Relaxed structures: TiMo3N2

Biaxial strain was applied to TiMo3N2 in the (001) plane. Positive strain is tensile. Indices refer to the conventional cell of the ordered crystal (Imm2). On the tetragonal axes of the simpler crystal in which Ti and Mo aren't told apart, (001) is of the type {001}. The atoms and the rest of the lattice relaxed, so that the only stress is the imposed one.

TiMo3N2 (Imm2), -1% biaxial strain in the (001) plane, relaxed in PBE (VASP):
{"group": "Imm2", "cell": {"a": 4.203, "b": 4.22, "c": 8.044}, "sites": [["Mo", "2a", 0, 0, 0.7659], ["Mo", "2b", 0, 0.5, 0.0079], ["Mo", "2b", 0, 0.5, 0.4801], ["N", "2a", 0, 0, 0.5038], ["N", "2b", 0, 0.5, 0.7462], ["Ti", "2a", 0, 0, 0.246]]}

TiMo3N2 (Imm2), +1% biaxial strain in the (001) plane, relaxed in PBE (VASP):
{"group": "Imm2", "cell": {"a": 4.287, "b": 4.305, "c": 7.918}, "sites": [["Mo", "2a", 0, 0, 0.7662], ["Mo", "2b", 0, 0.5, 0.0106], ["Mo", "2b", 0, 0.5, 0.4801], ["N", "2a", 0, 0, 0.5021], ["N", "2b", 0, 0.5, 0.7477], ["Ti", "2a", 0, 0, 0.2432]]}

TiMo3N2 (Imm2), +2% biaxial strain in the (001) plane, relaxed in PBE (VASP):
{"group": "Imm2", "cell": {"a": 4.33, "b": 4.348, "c": 7.859}, "sites": [["Mo", "2a", 0, 0, 0.7667], ["Mo", "2b", 0, 0.5, 0.0116], ["Mo", "2b", 0, 0.5, 0.4799], ["N", "2a", 0, 0, 0.5016], ["N", "2b", 0, 0.5, 0.7481], ["Ti", "2a", 0, 0, 0.2421]]}

TiMo3N2 (Imm2), +2% biaxial strain in the (001) plane, other dimensions held, relaxed in PBE (VASP):
{"group": "Imm2", "cell": {"a": 4.33, "b": 4.348, "c": 7.978}, "sites": [["Mo", "2a", 0, 0, 0.7655], ["Mo", "2b", 0, 0.5, 0.009], ["Mo", "2b", 0, 0.5, 0.4808], ["N", "2a", 0, 0, 0.5023], ["N", "2b", 0, 0.5, 0.7475], ["Ti", "2a", 0, 0, 0.2448]]}
